Computed properties of Mg3NiSc4 (Im-3m)

Mg3NiSc4 was modelled from MgSc (Pm-3m) by replacing 25% of the Mg by Ni in an ordered pattern.

The geometry is from r2SCAN (VASP, 450 eV cutoff) under symmetry constraints. Values from PBEsol (VASP), the machine-learned potential PET-OMAD-S and BEEF-vdW (VASP) follow a separate relaxation.

Computing times, on virtual CPUs of a shared Intel Xeon server
Method | k-points | One run
r2SCAN (VASP) | 7×7×7 | not given
PBEsol (VASP) | 7×7×7 | not given
BEEF-vdW (VASP) | 7×7×7 | not given
PET-OMAD-S | n/a | under 1 s on 1 CPU
PBEsol+DMFT (w2dynamics) | 10×10×10 | 8.7 min on 8 CPUs
One run is the wall time to compute the 8-atom cell from scratch, at fixed geometry with those k-points, plus any analysis of its bands, orbitals and charges, which differs between methods. DMFT's k-points and times are for primitive cells, which can have fewer atoms, and one run covers its bands and all the iterations of its loop.

The properties listed below are for a state with no moment on Ni. BEEF-vdW is a GGA with nonlocal correlation for dispersion forces, fitted with surface chemistry in mind. The density of states is a broadened average over interpolated bands, and can be 20% or more from the value at the Fermi level itself.

data_Mg3NiSc4
_symmetry_space_group_name_H-M 'Im-3m'
_symmetry_Int_Tables_number 229
_cell_length_a 6.945
_cell_length_b 6.945
_cell_length_c 6.945
_cell_angle_alpha 90
_cell_angle_beta 90
_cell_angle_gamma 90
loop_
_atom_site_label
_atom_site_fract_x
_atom_site_fract_y
_atom_site_fract_z
Ni1 0 0 0
Mg1 0 0 0.5
Sc1 0.25 0.25 0.25

Property | r2SCAN | PBEsol | PET-OMAD-S | BEEF-vdW
Formation energy (eV/atom) | −0.062 | −0.044 | n/a | −0.067
Volume per atom (Å³) | 20.93 | 20.32 | 20.19 | 21.07
Bulk modulus (GPa) | n/a | 62 | 60 | 57
Density of states within 0.4 eV of E_F (states/eV per atom) | 0.82 | 0.92 | n/a | 0.96
Shear modulus (GPa) | n/a | 34 | 33 | 32
Debye temperature from elasticity (K) | n/a | 398 | 390 | 388

It has no band gap in r2SCAN, and the states at the Fermi level are mainly Sc d. Dynamical mean-field theory (PBEsol+DMFT in w2dynamics; U = 8.5 eV and J = 0.93 eV on Ni d) describes the paramagnet at 600 K. Such results depend on U and J. The paramagnet is a Fermi liquid. It has a mass enhancement of 1.0 and no large unscreened d moment.

At 0 K, PBEsol finds it unstable, with imaginary vibration at the zone centre (down to 60i cm⁻¹).